Relaxed structures: SbVSe2Te2

In SbVSe2Te2, every Sb atom was replaced by P, As or Bi. Each began in the structure of SbVSe2Te2, and the atoms and the lattice relaxed within its symmetry.

SbVSe2Te2 (P2/m), spin-polarized, relaxed in PBE+D3(BJ) (VASP):
{"group": "P2/m", "cell": {"a": 5.943, "b": 3.66, "c": 7.007, "beta": 91.26}, "sites": [["Sb", "1a", 0, 0, 0], ["Se", "2n", 0.2455, 0.5, 0.7921], ["Te", "2m", 0.2842, 0, 0.3483], ["V", "1f", 0, 0.5, 0.5]]}

AsVSe2Te2 (P2/m), held on the lattice of SbVSe2Te2, spin-polarized, relaxed in PBE+D3(BJ) (VASP):
{"group": "P2/m", "cell": {"a": 5.943, "b": 3.66, "c": 7.007, "beta": 91.27}, "sites": [["As", "1a", 0, 0, 0], ["Se", "2n", 0.2262, 0.5, 0.8014], ["Te", "2m", 0.2799, 0, 0.3401], ["V", "1f", 0, 0.5, 0.5]]}
